Crystal record: ZrSnSe4 (P2/m)

The starting structure is that of SnS2 (P-3m1), with S replaced by Se and half of the Sn replaced by Zr in one ordered arrangement.

PBE+D3(BJ): plane-wave DFT (our DFT code), gave the structure
r2SCAN: meta-GGA DFT (VASP), at the PBE+D3(BJ) geometry
LDA: plane-wave DFT (VASP), relaxed for itself

Computing times, on virtual CPUs of a shared Intel Xeon (Granite Rapids) server
Method | k-points | One run
PBE+D3(BJ) (our DFT code) | 6×9×5 | 73 s on 1 CPU
LDA (VASP) | 6×9×5 | not given
r2SCAN (VASP) | 6×9×5 | not given
One run is the wall time to compute the 6-atom cell from scratch, at fixed geometry with those k-points, plus any analysis of its bands, orbitals and charges, which differs between methods.

The density of states is a broadened average over interpolated bands, and can be 20% or more from the value at the Fermi level itself.

The crystal is monoclinic (P2/m). Its primitive cell in extended XYZ format, in Å:
6
Lattice="5.9793 0 0.1157 0 3.7684 0 0.1223 0 6.7069" pbc="T T T"
Se 4.481 0 4.631
Se 1.699 1.884 5.624
Se 4.402 1.884 1.199
Se 1.621 0 2.191
Zr 0 0 0
Sn 0.061 1.884 3.353

At 0 K, PBE+D3(BJ) finds no imaginary vibration at the zone centre.

Property | Method and value
Formation energy (eV/atom) | PBE+D3(BJ) gives −0.797, LDA gives −0.785
Volume per atom (Å³) | PBE+D3(BJ) gives 25.18, LDA gives 24.37
Bulk modulus (GPa) | PBE+D3(BJ) gives 35
Density of states at E_F (states/eV per atom) | PBE+D3(BJ) gives 0.25, r2SCAN gives 0.17, LDA gives 0.27
Shear modulus (GPa) | PBE+D3(BJ) gives 17
Highest phonon at Γ (cm⁻¹) | PBE+D3(BJ) gives 243

It has no band gap in PBE+D3(BJ), and the states at the Fermi level are mainly Se p. Local-orbital optB88-vdW in the program CP2K disagrees on the volume per atom, giving 27.09 Å³.